Relaxed structures: In3AlAs4

In In3AlAs4, every As atom was replaced by N, P or Sb. Each began in the structure of In3AlAs4, and the atoms and the lattice relaxed within its symmetry.

In3AlAs4 (R3m), relaxed in r2SCAN (our DFT code):
{"group": "R3m", "cell": {"a": 4.241, "c": 41.617}, "sites": [["Al", "3a", 0, 0, 0.4375], ["As", "3a", 0, 0, 0.0009], ["As", "3a", 0, 0, 0.2487], ["As", "3a", 0, 0, 0.4964], ["As", "3a", 0, 0, 0.7537], ["In", "3a", 0, 0, 0.1854], ["In", "3a", 0, 0, 0.6899], ["In", "3a", 0, 0, 0.9376]]}

In3AlAs4 (R3m), relaxed in SOGGA (VASP):
{"group": "R3m", "cell": {"a": 4.219, "c": 41.341}, "sites": [["Al", "3a", 0, 0, 0.5627], ["As", "3a", 0, 0, 0.2463], ["As", "3a", 0, 0, 0.5035], ["As", "3a", 0, 0, 0.7513], ["As", "3a", 0, 0, 0.9991], ["In", "3a", 0, 0, 0.0624], ["In", "3a", 0, 0, 0.3101], ["In", "3a", 0, 0, 0.8146]]}

In3AlAs4 (R3m), relaxed in HISS (our DFT code):
{"group": "R3m", "cell": {"a": 4.215, "c": 41.355}, "sites": [["Al", "3a", 0, 0, 0.4375], ["As", "3a", 0, 0, 0.0008], ["As", "3a", 0, 0, 0.2487], ["As", "3a", 0, 0, 0.4966], ["As", "3a", 0, 0, 0.7535], ["In", "3a", 0, 0, 0.1855], ["In", "3a", 0, 0, 0.6898], ["In", "3a", 0, 0, 0.9375]]}

In3AlN4 (R3m), relaxed in r2SCAN (our DFT code):
{"group": "R3m", "cell": {"a": 3.418, "c": 33.841}, "sites": [["Al", "3a", 0, 0, 0.4386], ["In", "3a", 0, 0, 0.1839], ["In", "3a", 0, 0, 0.6916], ["In", "3a", 0, 0, 0.9376], ["N", "3a", 0, 0, 0.0011], ["N", "3a", 0, 0, 0.2473], ["N", "3a", 0, 0, 0.4936], ["N", "3a", 0, 0, 0.7563]]}

In3AlN4 (R3m), relaxed in SOGGA (VASP):
{"group": "R3m", "cell": {"a": 3.407, "c": 33.698}, "sites": [["Al", "3a", 0, 0, 0.5616], ["In", "3a", 0, 0, 0.0624], ["In", "3a", 0, 0, 0.3084], ["In", "3a", 0, 0, 0.8161], ["N", "3a", 0, 0, 0.2437], ["N", "3a", 0, 0, 0.5063], ["N", "3a", 0, 0, 0.7527], ["N", "3a", 0, 0, 0.9989]]}

In3AlN4 (R3m), relaxed in HISS (our DFT code):
{"group": "R3m", "cell": {"a": 3.391, "c": 33.471}, "sites": [["Al", "3a", 0, 0, 0.4387], ["In", "3a", 0, 0, 0.1839], ["In", "3a", 0, 0, 0.6914], ["In", "3a", 0, 0, 0.9375], ["N", "3a", 0, 0, 0.0011], ["N", "3a", 0, 0, 0.2475], ["N", "3a", 0, 0, 0.494], ["N", "3a", 0, 0, 0.7559]]}

In3AlP4 (R3m), relaxed in r2SCAN (our DFT code):
{"group": "R3m", "cell": {"a": 4.098, "c": 40.228}, "sites": [["Al", "3a", 0, 0, 0.4376], ["In", "3a", 0, 0, 0.1853], ["In", "3a", 0, 0, 0.69], ["In", "3a", 0, 0, 0.9376], ["P", "3a", 0, 0, 0.0009], ["P", "3a", 0, 0, 0.2486], ["P", "3a", 0, 0, 0.4962], ["P", "3a", 0, 0, 0.7539]]}

In3AlP4 (R3m), relaxed in SOGGA (VASP):
{"group": "R3m", "cell": {"a": 4.07, "c": 39.899}, "sites": [["Al", "3a", 0, 0, 0.5626], ["In", "3a", 0, 0, 0.0624], ["In", "3a", 0, 0, 0.31], ["In", "3a", 0, 0, 0.8147], ["P", "3a", 0, 0, 0.2461], ["P", "3a", 0, 0, 0.5036], ["P", "3a", 0, 0, 0.7514], ["P", "3a", 0, 0, 0.9991]]}

In3AlP4 (R3m), relaxed in HISS (our DFT code):
{"group": "R3m", "cell": {"a": 4.073, "c": 39.962}, "sites": [["Al", "3a", 0, 0, 0.4376], ["In", "3a", 0, 0, 0.1853], ["In", "3a", 0, 0, 0.6899], ["In", "3a", 0, 0, 0.9375], ["P", "3a", 0, 0, 0.0009], ["P", "3a", 0, 0, 0.2487], ["P", "3a", 0, 0, 0.4965], ["P", "3a", 0, 0, 0.7536]]}

In3AlSb4 (R3m), relaxed in r2SCAN (our DFT code):
{"group": "R3m", "cell": {"a": 4.567, "c": 44.773}, "sites": [["Al", "3a", 0, 0, 0.5626], ["In", "3a", 0, 0, 0.0624], ["In", "3a", 0, 0, 0.3105], ["In", "3a", 0, 0, 0.8142], ["Sb", "3a", 0, 0, 0.247], ["Sb", "3a", 0, 0, 0.5029], ["Sb", "3a", 0, 0, 0.7511], ["Sb", "3a", 0, 0, 0.9992]]}

In3AlSb4 (R3m), relaxed in SOGGA (VASP):
{"group": "R3m", "cell": {"a": 4.531, "c": 44.368}, "sites": [["Al", "3a", 0, 0, 0.5628], ["In", "3a", 0, 0, 0.0624], ["In", "3a", 0, 0, 0.3106], ["In", "3a", 0, 0, 0.8142], ["Sb", "3a", 0, 0, 0.247], ["Sb", "3a", 0, 0, 0.5028], ["Sb", "3a", 0, 0, 0.751], ["Sb", "3a", 0, 0, 0.9992]]}

In3AlSb4 (R3m), relaxed in HISS (our DFT code):
{"group": "R3m", "cell": {"a": 4.533, "c": 44.457}, "sites": [["Al", "3a", 0, 0, 0.5626], ["In", "3a", 0, 0, 0.0625], ["In", "3a", 0, 0, 0.3106], ["In", "3a", 0, 0, 0.8141], ["Sb", "3a", 0, 0, 0.2472], ["Sb", "3a", 0, 0, 0.5028], ["Sb", "3a", 0, 0, 0.751], ["Sb", "3a", 0, 0, 0.9993]]}

In3AlP4 (R3m), held on the lattice of In3AlAs4, relaxed in r2SCAN (our DFT code):
{"group": "R3m", "cell": {"a": 4.241, "c": 41.617}, "sites": [["Al", "3a", 0, 0, 0.438], ["In", "3a", 0, 0, 0.1852], ["In", "3a", 0, 0, 0.6897], ["In", "3a", 0, 0, 0.9374], ["P", "3a", 0, 0, 0.0009], ["P", "3a", 0, 0, 0.2486], ["P", "3a", 0, 0, 0.4964], ["P", "3a", 0, 0, 0.7537]]}

In3AlP4 (R3m), held on the lattice of In3AlAs4, relaxed in SOGGA (VASP):
{"group": "R3m", "cell": {"a": 4.219, "c": 41.342}, "sites": [["Al", "3a", 0, 0, 0.4379], ["In", "3a", 0, 0, 0.1853], ["In", "3a", 0, 0, 0.6897], ["In", "3a", 0, 0, 0.9374], ["P", "3a", 0, 0, 0.0009], ["P", "3a", 0, 0, 0.2487], ["P", "3a", 0, 0, 0.4966], ["P", "3a", 0, 0, 0.7536]]}

In3AlP4 (R3m), held on the lattice of In3AlAs4, relaxed in HISS (our DFT code):
{"group": "R3m", "cell": {"a": 4.215, "c": 41.356}, "sites": [["Al", "3a", 0, 0, 0.438], ["In", "3a", 0, 0, 0.1853], ["In", "3a", 0, 0, 0.6896], ["In", "3a", 0, 0, 0.9374], ["P", "3a", 0, 0, 0.0009], ["P", "3a", 0, 0, 0.2487], ["P", "3a", 0, 0, 0.4967], ["P", "3a", 0, 0, 0.7534]]}
